Computed properties of Ag3Cu3Ga2 (Pmmm)

Ag3Cu3Ga2 was modelled from Pd3Cu3Ga2 (Pmmm) by replacing Pd by Ag.

Our DFT code relaxed the cell in r2SCAN, with our DFT code's soft PAW datasets, plane waves to 500 eV, Gaussian smearing of 0.1 eV. A copy was also relaxed with PBEsol (our DFT code), the machine-learned potential PET-OMat-S and BEEF-vdW (VASP).

Computing times, on virtual CPUs of a shared Intel Xeon server
Method | k-points | One run
r2SCAN (our DFT code) | 10×9×5 | 3 min on 1 CPU
PBEsol (our DFT code) | 10×9×5 | 1.8 min on 1 CPU
BEEF-vdW (VASP) | 10×9×5 | not given
r2SCAN+SOC (our DFT code) | 10×9×5 | 3.4 min on 2 CPUs
PET-OMat-S | n/a | under 1 s on 1 CPU
One run is the wall time to compute the 8-atom cell from scratch, at fixed geometry with those k-points, plus any analysis of its bands, orbitals and charges, which differs between methods.

r2SCAN: This metal's shear constants change too much with the k-mesh or smearing to give. BEEF-vdW is a GGA with nonlocal correlation for dispersion forces, fitted with surface chemistry in mind. The density of states is a broadened average over interpolated bands, and can be 20% or more from the value at the Fermi level itself.

Formation energy (eV/atom): r2SCAN gives 0.042, PBEsol gives −0.005, PET-OMat-S gives 0.011, BEEF-vdW gives 0.032
Volume per atom (Å³): r2SCAN gives 14.59, PBEsol gives 14.28, PET-OMat-S gives 15.09, BEEF-vdW gives 15.69
Bulk modulus (GPa): r2SCAN gives 118, PBEsol gives 127, PET-OMat-S gives 99
Density of states at E_F (states/eV per atom): r2SCAN gives 0.29, PBEsol gives 0.30, BEEF-vdW gives 0.30
Highest phonon at Γ (cm⁻¹): PBEsol gives 206, PET-OMat-S gives 192

It has no band gap in r2SCAN.

At 0 K, PBEsol finds no imaginary vibration at the zone centre. In r2SCAN it is unstable against its elements.

{"space_group": "Pmmm (No. 47)", "abc_angstrom": [3.652, 4.015, 7.963], "angles": [90, 90, 90], "sites": [["Cu", "1h", 0.5, 0.5, 0.5], ["Cu", "2s", 0.5, 0, 0.2572], ["Ga", "2r", 0, 0.5, 0.2637], ["Ag", "1a", 0, 0, 0], ["Ag", "1c", 0, 0, 0.5], ["Ag", "1f", 0.5, 0.5, 0]]}